Relaxed structures: Na6CdGe2

Films of Na6CdGe2 with (010) faces were cut to different thicknesses. Each has the bulk's composition, and bare surfaces. Indices refer to the conventional cell of the ordered crystal (C2/m). The in-plane lattice was held at the bulk's, and all atoms relaxed.

Na6CdGe2 (C2/m), relaxed in r2SCAN+SOC:
{"group": "C2/m", "cell": {"a": 10.029, "b": 5.188, "c": 9.176, "beta": 100.27}, "sites": [["Cd", "2a", 0, 0, 0], ["Ge", "4i", 0.1599, 0, 0.2526], ["Na", "4i", 0.0242, 0.5, 0.728], ["Na", "4i", 0.179, 0, 0.5806], ["Na", "4i", 0.2098, 0.5, 0.0809]]}

The (010) surface of Na6CdGe2 (C2/m), 5.2 Å film, relaxed in r2SCAN:
18
Lattice="9.1364 0.034 0 -1.7833 9.8825 0 0 0 15.5877" pbc="T T F"
Na 6.186 1.089 6.265
Na 1.167 8.828 6.265
Na 0.165 3.248 6.386
Na 7.188 6.669 6.386
Na 3.5 3.365 6.529
Na 3.853 6.551 6.529
Cd 0 0 7.03
Ge 6.157 3.772 7.682
Ge 1.196 6.144 7.682
Ge 2.088 1.203 7.906
Ge 5.265 8.713 7.906
Cd -0.892 4.941 8.558
Na 4.744 1.61 9.059
Na 2.609 8.306 9.059
Na 8.079 1.728 9.202
Na -0.726 8.189 9.202
Na 2.059 3.886 9.323
Na 5.294 6.03 9.323

The (010) surface of Na6CdGe2 (C2/m), 5.2 Å film, relaxed in PBEsol:
18
Lattice="9.1462 -0.0115 0 -1.8345 9.8856 0 0 0 15.5877" pbc="T T F"
Na 6.187 1.029 6.296
Na 1.125 8.845 6.296
Na 0.154 3.275 6.393
Na 7.158 6.599 6.393
Na 3.556 3.315 6.464
Na 3.756 6.559 6.464
Cd 0 0 6.971
Ge 6.171 3.688 7.731
Ge 1.141 6.186 7.731
Ge 2.058 1.244 7.857
Ge 5.254 8.63 7.857
Cd -0.917 4.943 8.616
Na 4.673 1.616 9.124
Na 2.639 8.258 9.124
Na 8.075 1.657 9.194
Na -0.764 8.217 9.194
Na 2.042 3.902 9.292
Na 5.269 5.972 9.292

The (010) surface of Na6CdGe2 (C2/m), 5.2 Å film, relaxed in r2SCAN+SOC:
18
Lattice="9.1453 0.0295 0 -1.7899 9.877 0 0 0 15.5877" pbc="T T F"
Na 6.199 1.078 6.268
Na 1.157 8.829 6.268
Na 0.167 3.245 6.384
Na 7.188 6.661 6.384
Na 3.507 3.357 6.526
Na 3.848 6.549 6.526
Cd 0 0 7.036
Ge 6.166 3.762 7.675
Ge 1.19 6.145 7.675
Ge 2.085 1.206 7.912
Ge 5.271 8.7 7.912
Cd -0.895 4.939 8.551
Na 4.743 1.611 9.062
Na 2.612 8.296 9.062
Na 8.083 1.723 9.204
Na -0.728 8.184 9.204
Na 2.052 3.89 9.32
Na 5.304 6.016 9.32

The (010) surface of Na6CdGe2 (C2/m), 7.8 Å film, relaxed in r2SCAN:
27
Lattice="9.1364 0.034 0 -1.7833 9.8825 0 0 0 18.1754" pbc="T T F"
Na -0.139 2.012 6.111
Na 7.492 7.904 6.111
Na 3.02 3.525 6.334
Na 4.333 6.391 6.334
Cd -0.892 4.941 6.496
Ge 6.13 3.504 6.637
Ge 1.223 6.413 6.637
Na 6.351 0.403 7.023
Na 1.002 9.514 7.023
Cd 0 0 9.088
Ge 1.872 1.7 9.088
Na 4.668 2.383 9.088
Na 7.946 2.922 9.088
Na 1.51 4.604 9.088
Na 5.843 5.313 9.088
Na -0.593 6.994 9.088
Na 2.685 7.533 9.088
Ge 5.481 8.216 9.088
Na 6.351 0.403 11.152
Na 1.002 9.514 11.152
Ge 6.13 3.504 11.538
Ge 1.223 6.413 11.538
Cd -0.892 4.941 11.679
Na 3.02 3.525 11.841
Na 4.333 6.391 11.841
Na -0.139 2.012 12.065
Na 7.492 7.904 12.065

The (010) surface of Na6CdGe2 (C2/m), 7.8 Å film, relaxed in PBEsol:
27
Lattice="9.1462 -0.0115 0 -1.8345 9.8856 0 0 0 18.1754" pbc="T T F"
Na -0.113 2.007 6.149
Na 7.425 7.867 6.149
Na 3.014 3.484 6.368
Na 4.297 6.39 6.368
Cd -0.917 4.943 6.526
Ge 6.126 3.451 6.644
Ge 1.186 6.424 6.644
Na 6.372 0.333 7.018
Na 0.939 9.541 7.018
Cd 0 0 9.088
Ge 1.848 1.722 9.088
Na 4.673 2.29 9.088
Na 7.946 2.884 9.088
Na 1.521 4.622 9.088
Na 5.791 5.252 9.088
Na -0.634 6.99 9.088
Na 2.638 7.584 9.088
Ge 5.464 8.152 9.088
Na 6.372 0.333 11.157
Na 0.939 9.541 11.157
Ge 6.126 3.451 11.531
Ge 1.186 6.424 11.531
Cd -0.917 4.943 11.65
Na 3.014 3.484 11.807
Na 4.297 6.39 11.807
Na -0.113 2.007 12.026
Na 7.425 7.867 12.026

The (010) surface of Na6CdGe2 (C2/m), 7.8 Å film, relaxed in r2SCAN+SOC:
27
Lattice="9.1453 0.0295 0 -1.7899 9.877 0 0 0 18.1754" pbc="T T F"
Na -0.141 2.012 6.11
Na 7.496 7.894 6.11
Na 3.021 3.521 6.335
Na 4.334 6.386 6.335
Cd -0.895 4.939 6.499
Ge 6.135 3.5 6.636
Ge 1.22 6.407 6.636
Na 6.356 0.4 7.023
Na 1 9.506 7.023
Cd 0 0 9.088
Ge 1.876 1.696 9.088
Na 4.672 2.383 9.088
Na 7.949 2.914 9.088
Na 1.501 4.598 9.088
Na 5.854 5.308 9.088
Na -0.594 6.993 9.088
Na 2.684 7.523 9.088
Ge 5.48 8.211 9.088
Na 6.356 0.4 11.152
Na 1 9.506 11.152
Ge 6.135 3.5 11.539
Ge 1.22 6.407 11.539
Cd -0.895 4.939 11.677
Na 3.021 3.521 11.84
Na 4.334 6.386 11.84
Na -0.141 2.012 12.065
Na 7.496 7.894 12.065

The (010) surface of Na6CdGe2 (C2/m), 10.4 Å film, relaxed in r2SCAN:
36
Lattice="9.1364 0.034 0 -1.7833 9.8825 0 0 0 20.763" pbc="T T F"
Na -0.002 2.148 6.289
Na 7.355 7.769 6.289
Na 3.107 3.509 6.494
Na 4.246 6.408 6.494
Cd -0.892 4.941 6.626
Na 6.366 0.466 6.725
Na 0.987 9.451 6.725
Ge 6.132 3.508 6.755
Ge 1.221 6.408 6.755
Ge 1.949 1.656 8.813
Ge 5.404 8.261 8.813
Cd 0 0 8.869
Na 4.861 1.972 9.054
Na 2.492 7.945 9.054
Na 7.904 2.955 9.154
Na -0.551 6.961 9.154
Na 1.64 4.687 9.288
Na 5.713 5.229 9.288
Na 6.604 0.288 11.475
Na 0.749 9.628 11.475
Na 0.341 2.02 11.609
Na 7.012 7.897 11.609
Na 3.384 3.003 11.709
Na 3.969 6.913 11.709
Ge 6.295 3.319 11.95
Cd -0.892 4.941 11.894
Ge 1.058 6.597 11.95
Ge 2.113 1.467 14.008
Na 1.879 4.51 14.038
Na 5.475 5.407 14.038
Ge 5.24 8.45 14.008
Cd 0 0 14.137
Na 5.138 1.467 14.269
Na 2.215 8.45 14.269
Na 8.246 2.827 14.474
Na -0.893 7.089 14.474

The (010) surface of Na6CdGe2 (C2/m), 10.4 Å film, relaxed in PBEsol:
36
Lattice="9.1462 -0.0115 0 -1.8345 9.8856 0 0 0 20.763" pbc="T T F"
Na -0.009 2.138 6.285
Na 7.32 7.736 6.285
Na 3.103 3.466 6.511
Na 4.208 6.408 6.511
Na 6.38 0.395 6.734
Ge 6.126 3.454 6.744
Cd -0.917 4.943 6.652
Ge 1.186 6.42 6.744
Na 0.932 9.479 6.734
Ge 1.933 1.673 8.82
Ge 5.378 8.201 8.82
Cd 0 0 8.875
Na 4.861 1.918 9.068
Na 7.905 2.906 9.148
Na -0.593 6.968 9.148
Na 2.451 7.956 9.068
Na 1.623 4.702 9.287
Na 5.689 5.172 9.287
Na 6.606 0.23 11.476
Na 0.706 9.644 11.476
Na 0.324 2.025 11.615
Na 6.987 7.849 11.615
Na 3.368 3.013 11.695
Na 3.943 6.861 11.695
Ge 6.296 3.258 11.943
Cd -0.917 4.943 11.888
Ge 1.016 6.616 11.943
Ge 2.103 1.477 14.02
Na 1.849 4.537 14.029
Na 5.463 5.337 14.029
Ge 5.209 8.397 14.02
Cd 0 0 14.111
Na 5.126 1.465 14.252
Na 2.186 8.409 14.252
Na 8.238 2.793 14.478
Na -0.926 7.081 14.478

The (010) surface of Na6CdGe2 (C2/m), 10.4 Å film, relaxed in r2SCAN+SOC:
36
Lattice="9.1453 0.0295 0 -1.7899 9.877 0 0 0 20.763" pbc="T T F"
Na -0.001 2.149 6.289
Na 7.357 7.758 6.289
Na 3.108 3.503 6.497
Na 4.247 6.404 6.497
Cd -0.895 4.939 6.631
Na 6.374 0.463 6.725
Na 0.981 9.443 6.725
Ge 6.135 3.506 6.755
Ge 1.22 6.4 6.755
Ge 1.951 1.652 8.815
Ge 5.404 8.254 8.815
Cd 0 0 8.864
Na 4.862 1.968 9.053
Na 2.493 7.938 9.053
Na 7.907 2.948 9.155
Na -0.551 6.958 9.155
Na 1.638 4.682 9.289
Na 5.718 5.225 9.289
Na 6.612 0.286 11.474
Na 0.743 9.62 11.474
Na 0.344 2.02 11.608
Na 7.012 7.887 11.608
Na 3.388 3 11.71
Na 3.967 6.907 11.71
Ge 6.299 3.316 11.948
Cd -0.895 4.939 11.899
Ge 1.057 6.591 11.948
Ge 2.115 1.462 14.008
Na 1.876 4.505 14.038
Na 5.479 5.402 14.038
Ge 5.24 8.445 14.008
Cd 0 0 14.132
Na 5.142 1.465 14.266
Na 2.213 8.441 14.266
Na 8.252 2.819 14.474
Na -0.896 7.087 14.474
